Relaxed structures: CoNi2Cu

Biaxial strain was applied to CoNi2Cu in the (001) plane. Positive strain is tensile. The atoms and the rest of the lattice relaxed, so that the only stress is the imposed one.

CoNi2Cu (P4mm), -1% biaxial strain in the (001) plane, spin-polarized, relaxed in PBE (VASP):
{"group": "P4mm", "cell": {"a": 2.468, "c": 7.255}, "sites": [["Co", "1b", 0.5, 0.5, 0.7585], ["Cu", "1a", 0, 0, 0.4985], ["Ni", "1a", 0, 0, 0.9988], ["Ni", "1b", 0.5, 0.5, 0.2442]]}

CoNi2Cu (P4mm), -2% biaxial strain in the (001) plane, spin-polarized, relaxed in PBE (VASP):
{"group": "P4mm", "cell": {"a": 2.443, "c": 7.34}, "sites": [["Co", "1b", 0.5, 0.5, 0.7586], ["Cu", "1a", 0, 0, 0.4985], ["Ni", "1a", 0, 0, 0.9988], ["Ni", "1b", 0.5, 0.5, 0.2441]]}

CoNi2Cu (P4mm), -3% biaxial strain in the (001) plane, spin-polarized, relaxed in PBE (VASP):
{"group": "P4mm", "cell": {"a": 2.418, "c": 7.424}, "sites": [["Co", "1b", 0.5, 0.5, 0.7586], ["Cu", "1a", 0, 0, 0.4985], ["Ni", "1a", 0, 0, 0.9989], ["Ni", "1b", 0.5, 0.5, 0.244]]}

CoNi2Cu (P4mm), -3% biaxial strain in the (001) plane, other dimensions held, spin-polarized, relaxed in PBE (VASP):
{"group": "P4mm", "cell": {"a": 2.418, "c": 7.17}, "sites": [["Co", "1b", 0.5, 0.5, 0.7575], ["Cu", "1a", 0, 0, 0.4987], ["Ni", "1a", 0, 0, 0.9988], ["Ni", "1b", 0.5, 0.5, 0.2449]]}
